Relaxed structures: In8TeSSe6

Biaxial strain was applied to In8TeSSe6 in the (100) plane. Positive strain is tensile. Indices refer to the conventional cell of the ordered crystal (Cm). The atoms and the rest of the lattice relaxed, so that the only stress is the imposed one.

In8TeSSe6 (Cm), -1.6% biaxial strain in the (100) plane, relaxed in r2SCAN+D3(BJ):
{"group": "Cm", "cell": {"a": 35.07, "b": 3.977, "c": 6.876, "beta": 101.25}, "sites": [["In", "2a", 0.0382, 0.5, 0.2049], ["In", "2a", 0.0382, 0, 0.702], ["In", "2a", 0.213, 0, 0.2173], ["In", "2a", 0.2138, 0.5, 0.7126], ["In", "2a", 0.2938, 0, 0.2922], ["In", "2a", 0.2946, 0.5, 0.799], ["In", "2a", 0.4573, 0, 0.1242], ["In", "2a", 0.4573, 0.5, 0.6217], ["S", "2a", 0.3269, 0, 0.9954], ["Se", "2a", 0.0755, 0.5, 0.9078], ["Se", "2a", 0.0762, 0, 0.4068], ["Se", "2a", 0.1758, 0.5, 0.3453], ["Se", "2a", 0.3314, 0.5, 0.4982], ["Se", "2a", 0.4196, 0.5, 0.2512], ["Se", "2a", 0.4202, 0, 0.753], ["Te", "2a", 0.1682, 0, 0.8351]]}

In8TeSSe6 (Cm), -1.6% biaxial strain in the (100) plane, relaxed in PBE+D3(BJ):
{"group": "Cm", "cell": {"a": 34.503, "b": 3.991, "c": 6.901, "beta": 101.48}, "sites": [["In", "2a", 0.0392, 0.5, 0.2064], ["In", "2a", 0.0393, 0, 0.7026], ["In", "2a", 0.2118, 0, 0.2165], ["In", "2a", 0.213, 0.5, 0.7114], ["In", "2a", 0.2943, 0, 0.2928], ["In", "2a", 0.2954, 0.5, 0.7996], ["In", "2a", 0.4567, 0, 0.1239], ["In", "2a", 0.4567, 0.5, 0.6207], ["S", "2a", 0.3285, 0, 0.9974], ["Se", "2a", 0.0777, 0.5, 0.9103], ["Se", "2a", 0.0787, 0, 0.4091], ["Se", "2a", 0.1733, 0.5, 0.3432], ["Se", "2a", 0.3333, 0.5, 0.4996], ["Se", "2a", 0.4176, 0.5, 0.2491], ["Se", "2a", 0.4184, 0, 0.7513], ["Te", "2a", 0.1661, 0, 0.8325]]}

In8TeSSe6 (Cm), -0.8% biaxial strain in the (100) plane, relaxed in r2SCAN+D3(BJ):
{"group": "Cm", "cell": {"a": 34.89, "b": 4.009, "c": 6.932, "beta": 101.39}, "sites": [["In", "2a", 0.0384, 0.5, 0.2052], ["In", "2a", 0.0385, 0, 0.7023], ["In", "2a", 0.2128, 0, 0.2174], ["In", "2a", 0.2136, 0.5, 0.7114], ["In", "2a", 0.2941, 0, 0.2927], ["In", "2a", 0.2949, 0.5, 0.7994], ["In", "2a", 0.457, 0, 0.124], ["In", "2a", 0.457, 0.5, 0.6215], ["S", "2a", 0.3267, 0, 0.9953], ["Se", "2a", 0.0754, 0.5, 0.9077], ["Se", "2a", 0.0762, 0, 0.4068], ["Se", "2a", 0.1758, 0.5, 0.3449], ["Se", "2a", 0.3314, 0.5, 0.4984], ["Se", "2a", 0.4196, 0.5, 0.2514], ["Se", "2a", 0.4202, 0, 0.7532], ["Te", "2a", 0.1684, 0, 0.8352]]}

In8TeSSe6 (Cm), -0.8% biaxial strain in the (100) plane, relaxed in PBE+D3(BJ):
{"group": "Cm", "cell": {"a": 34.319, "b": 4.024, "c": 6.957, "beta": 101.65}, "sites": [["In", "2a", 0.0395, 0.5, 0.2067], ["In", "2a", 0.0395, 0, 0.703], ["In", "2a", 0.2115, 0, 0.2167], ["In", "2a", 0.2127, 0.5, 0.7105], ["In", "2a", 0.2946, 0, 0.293], ["In", "2a", 0.2957, 0.5, 0.8], ["In", "2a", 0.4564, 0, 0.1237], ["In", "2a", 0.4564, 0.5, 0.6204], ["S", "2a", 0.3284, 0, 0.9973], ["Se", "2a", 0.0777, 0.5, 0.9103], ["Se", "2a", 0.0786, 0, 0.4092], ["Se", "2a", 0.1733, 0.5, 0.3429], ["Se", "2a", 0.3332, 0.5, 0.4997], ["Se", "2a", 0.4176, 0.5, 0.2492], ["Se", "2a", 0.4185, 0, 0.7514], ["Te", "2a", 0.1662, 0, 0.8327]]}

In8TeSSe6 (Cm), +0.8% biaxial strain in the (100) plane, relaxed in r2SCAN+D3(BJ):
{"group": "Cm", "cell": {"a": 34.506, "b": 4.074, "c": 7.044, "beta": 101.72}, "sites": [["In", "2a", 0.0436, 0.5, 0.8766], ["In", "2a", 0.0436, 0, 0.3791], ["In", "2a", 0.2045, 0, 0.1999], ["In", "2a", 0.2052, 0.5, 0.707], ["In", "2a", 0.2869, 0, 0.2901], ["In", "2a", 0.2877, 0.5, 0.782], ["In", "2a", 0.461, 0, 0.7942], ["In", "2a", 0.4611, 0.5, 0.2972], ["S", "2a", 0.1734, 0.5, 0.0048], ["Se", "2a", 0.0797, 0.5, 0.2467], ["Se", "2a", 0.0804, 0, 0.7487], ["Se", "2a", 0.1686, 0, 0.5017], ["Se", "2a", 0.3242, 0, 0.6553], ["Se", "2a", 0.4239, 0.5, 0.5931], ["Se", "2a", 0.4248, 0, 0.0924], ["Te", "2a", 0.3314, 0.5, 0.1644]]}

In8TeSSe6 (Cm), +0.8% biaxial strain in the (100) plane, relaxed in PBE+D3(BJ):
{"group": "Cm", "cell": {"a": 33.932, "b": 4.089, "c": 7.069, "beta": 101.98}, "sites": [["In", "2a", 0.04, 0, 0.7036], ["In", "2a", 0.0401, 0.5, 0.2073], ["In", "2a", 0.2111, 0, 0.2171], ["In", "2a", 0.2122, 0.5, 0.7087], ["In", "2a", 0.2953, 0, 0.2935], ["In", "2a", 0.2963, 0.5, 0.8008], ["In", "2a", 0.4558, 0.5, 0.6199], ["In", "2a", 0.4558, 0, 0.1231], ["S", "2a", 0.3283, 0, 0.9971], ["Se", "2a", 0.0775, 0.5, 0.9102], ["Se", "2a", 0.0786, 0, 0.4093], ["Se", "2a", 0.1732, 0.5, 0.3424], ["Se", "2a", 0.3332, 0.5, 0.4998], ["Se", "2a", 0.4177, 0.5, 0.2492], ["Se", "2a", 0.4185, 0, 0.7516], ["Te", "2a", 0.1665, 0, 0.8331]]}

In8TeSSe6 (Cm), +1.6% biaxial strain in the (100) plane, relaxed in r2SCAN+D3(BJ):
{"group": "Cm", "cell": {"a": 34.305, "b": 4.106, "c": 7.1, "beta": 101.89}, "sites": [["In", "2a", 0.0439, 0.5, 0.8769], ["In", "2a", 0.0439, 0, 0.3794], ["In", "2a", 0.2042, 0, 0.1996], ["In", "2a", 0.2048, 0.5, 0.7068], ["In", "2a", 0.2872, 0, 0.2908], ["In", "2a", 0.2879, 0.5, 0.7818], ["In", "2a", 0.4608, 0, 0.7939], ["In", "2a", 0.4608, 0.5, 0.2968], ["S", "2a", 0.1734, 0.5, 0.005], ["Se", "2a", 0.0797, 0.5, 0.2467], ["Se", "2a", 0.0804, 0, 0.7487], ["Se", "2a", 0.1686, 0, 0.5017], ["Se", "2a", 0.3243, 0, 0.6555], ["Se", "2a", 0.424, 0.5, 0.593], ["Se", "2a", 0.4248, 0, 0.0923], ["Te", "2a", 0.3313, 0.5, 0.1642]]}

In8TeSSe6 (Cm), +1.6% biaxial strain in the (100) plane, relaxed in PBE+D3(BJ):
{"group": "Cm", "cell": {"a": 33.726, "b": 4.121, "c": 7.125, "beta": 102.15}, "sites": [["In", "2a", 0.0403, 0, 0.7039], ["In", "2a", 0.0404, 0.5, 0.2076], ["In", "2a", 0.2108, 0, 0.2173], ["In", "2a", 0.2119, 0.5, 0.7079], ["In", "2a", 0.2957, 0, 0.2937], ["In", "2a", 0.2966, 0.5, 0.8013], ["In", "2a", 0.4554, 0.5, 0.6196], ["In", "2a", 0.4554, 0, 0.1227], ["S", "2a", 0.3283, 0, 0.9971], ["Se", "2a", 0.0775, 0.5, 0.9101], ["Se", "2a", 0.0785, 0, 0.4094], ["Se", "2a", 0.1732, 0.5, 0.3422], ["Se", "2a", 0.3333, 0.5, 0.4999], ["Se", "2a", 0.4177, 0.5, 0.2492], ["Se", "2a", 0.4185, 0, 0.7516], ["Te", "2a", 0.1665, 0, 0.8333]]}

In8TeSSe6 (Cm), +1.6% biaxial strain in the (100) plane, other dimensions held, relaxed in r2SCAN+D3(BJ):
{"group": "Cm", "cell": {"a": 34.697, "b": 4.106, "c": 7.1, "beta": 101.76}, "sites": [["In", "2a", 0.0435, 0.5, 0.8767], ["In", "2a", 0.0435, 0, 0.3788], ["In", "2a", 0.2047, 0, 0.2002], ["In", "2a", 0.2052, 0.5, 0.7073], ["In", "2a", 0.2868, 0, 0.2902], ["In", "2a", 0.2874, 0.5, 0.7817], ["In", "2a", 0.4612, 0, 0.7945], ["In", "2a", 0.4613, 0.5, 0.297], ["S", "2a", 0.1741, 0.5, 0.0059], ["Se", "2a", 0.0791, 0.5, 0.2461], ["Se", "2a", 0.0796, 0, 0.7478], ["Se", "2a", 0.1692, 0, 0.5023], ["Se", "2a", 0.3234, 0, 0.6548], ["Se", "2a", 0.4248, 0.5, 0.5936], ["Se", "2a", 0.4255, 0, 0.0931], ["Te", "2a", 0.3306, 0.5, 0.1635]]}

In8TeSSe6 (Cm), +1.6% biaxial strain in the (100) plane, other dimensions held, relaxed in PBE+D3(BJ):
{"group": "Cm", "cell": {"a": 34.152, "b": 4.121, "c": 7.125, "beta": 101.99}, "sites": [["In", "2a", 0.0398, 0, 0.7038], ["In", "2a", 0.0399, 0.5, 0.2069], ["In", "2a", 0.2114, 0, 0.2173], ["In", "2a", 0.2122, 0.5, 0.7087], ["In", "2a", 0.2953, 0, 0.2933], ["In", "2a", 0.2961, 0.5, 0.8006], ["In", "2a", 0.4559, 0.5, 0.6203], ["In", "2a", 0.4559, 0, 0.123], ["S", "2a", 0.3275, 0, 0.996], ["Se", "2a", 0.0768, 0.5, 0.9092], ["Se", "2a", 0.0777, 0, 0.4087], ["Se", "2a", 0.1742, 0.5, 0.3431], ["Se", "2a", 0.3325, 0.5, 0.4992], ["Se", "2a", 0.4185, 0.5, 0.2502], ["Se", "2a", 0.4192, 0, 0.7522], ["Te", "2a", 0.1672, 0, 0.8341]]}
